AlB7N6As2 (Pm)

AlB7N6As2 was modelled from AlB7N6P2 (Pm; itself made from BN by substitution) by replacing P by As.

How was it computed?
The geometry is from PBE+D3(BJ) (VASP, 520 eV cutoff) under symmetry constraints.

Computing times, on virtual CPUs of a shared server
Method | k-points | One run
PBE+D3(BJ) (VASP) | 8×13×2 | 4 min on 4 CPUs
One run is the wall time to compute the 16-atom cell from scratch, at fixed geometry with those k-points, plus any analysis of its bands, orbitals and charges, which differs between methods.

A machine-learned potential finds that this structure, once disturbed, distorts and gains at least 103 meV per atom. The density of states is a broadened average over interpolated bands, and can be 20% or more from the value at the Fermi level itself.

Where are the atoms?
The crystal is monoclinic (Pm). Its primitive cell in POSCAR format:
AlB7N6As2
1.0
4.2308 0 0.8248
0 2.5639 0
2.3568 0 18.5058
B N Al As
7 6 1 2
Direct
0.3654 0.5 0.8652
0.3423 0.5 0.4221
0.8151 0 0.4276
0.9116 0.5 0.2335
0.4113 0 0.2336
0.5043 0.5 0.0476
0.0041 0 0.0478
0.3612 0 0.8678
0.5165 0 0.4092
0.5758 0.5 0.2338
0.0762 0 0.2336
0.1682 0.5 0.0482
0.6692 0 0.0475
0.6479 0 0.6543
0.068 0.5 0.7143
0.8965 0.5 0.5139

What does the calculation predict?
Property | PBE+D3(BJ)
Formation energy (eV/atom) | −0.576
Volume per atom (Å³) | 12.23
Density of states within 0.4 eV of E_F (states/eV per atom) | 0.12

It has no band gap in PBE+D3(BJ). The tight-binding model GFN1-xTB has no result, as it relaxes the crystal to another structure.